Relaxed structures: SnGeSe2

In SnGeSe2, every Sn atom was replaced by Zn or Pb. Each began in the structure of SnGeSe2, and the atoms and the lattice relaxed within its symmetry.

ZnGeSe2 (P4mm), unstable to distortion according to a learned potential, relaxed in rVV10:
{"group": "P4mm", "cell": {"a": 5.018, "c": 3.965}, "sites": [["Ge", "1a", 0, 0, 0.2368], ["Se", "2c", 0, 0.5, 0.5559], ["Zn", "1b", 0.5, 0.5, 0.6515]]}

PbGeSe2 (P4mm), unstable to distortion according to a learned potential, relaxed in r2SCAN+rVV10:
{"group": "P4mm", "cell": {"a": 5.051, "c": 4.108}, "sites": [["Ge", "1a", 0, 0, 0.2336], ["Pb", "1b", 0.5, 0.5, 0.8383], ["Se", "2c", 0, 0.5, 0.4641]]}

ZnGeSe2 (P4mm), held on the lattice of SnGeSe2, relaxed in r2SCAN+rVV10:
{"group": "P4mm", "cell": {"a": 4.958, "c": 4.223}, "sites": [["Ge", "1a", 0, 0, 0.2785], ["Se", "2c", 0, 0.5, 0.5549], ["Zn", "1b", 0.5, 0.5, 0.6117]]}

ZnGeSe2 (P4mm), held on the lattice of SnGeSe2, relaxed in rVV10:
{"group": "P4mm", "cell": {"a": 5.09, "c": 4.218}, "sites": [["Ge", "1a", 0, 0, 0.263], ["Se", "2c", 0, 0.5, 0.5552], ["Zn", "1b", 0.5, 0.5, 0.6267]]}
